Relaxed structures: CrSb2

Films of CrSb2 with (101) faces were cut to different thicknesses. Each has the bulk's composition, and bare surfaces. The in-plane lattice was held at the bulk's, and all atoms relaxed.

The (101) surface of CrSb2 (I4/mcm), 4.2 Å film, spin-polarized, relaxed in PBEsol (VASP):
6
Lattice="5.3458 0 0 -1.4974 5.1318 0 0 0 15.8858" pbc="T T F"
Sb 2.459 0.16 6.529
Sb 4.383 2.726 6.529
Cr 5.132 0.16 7.943
Cr 1.711 2.726 7.943
Sb 2.46 0.16 9.357
Sb 4.384 2.726 9.357

The (101) surface of CrSb2 (I4/mcm), 8.5 Å film, spin-polarized, relaxed in PBEsol (VASP):
12
Lattice="5.3458 0 0 -1.4974 5.1318 0 0 0 20.1298" pbc="T T F"
Sb 1.876 3.844 6.57
Sb -0.522 1.842 7.135
Cr -0.767 4.528 7.058
Sb 2.273 1.097 8.527
Cr 0.749 3.445 9.108
Sb 3.393 4.154 9.433
Sb -0.398 1.618 10.697
Cr 2.246 2.327 11.022
Sb 0.722 4.675 11.603
Sb 3.517 3.93 12.995
Cr 3.761 1.244 13.072
Sb 1.119 1.928 13.56

The (101) surface of CrSb2 (I4/mcm), 10.6 Å film, spin-polarized, relaxed in PBEsol (VASP):
15
Lattice="5.3458 0 0 -1.4974 5.1318 0 0 0 22.2518" pbc="T T F"
Sb 1.857 3.822 6.57
Sb -0.514 1.813 7.136
Cr -0.761 4.496 7.061
Sb 2.257 1.095 8.513
Cr 0.749 3.438 9.103
Sb 3.398 4.14 9.42
Sb -0.398 1.586 10.752
Cr 2.25 2.33 11.126
Sb 0.781 4.711 11.5
Sb 3.666 3.939 12.831
Cr 3.734 1.199 13.148
Sb 1.063 1.991 13.739
Sb 1.031 4.664 15.116
Cr 5.173 0.046 15.191
Sb 3.793 2.37 15.682
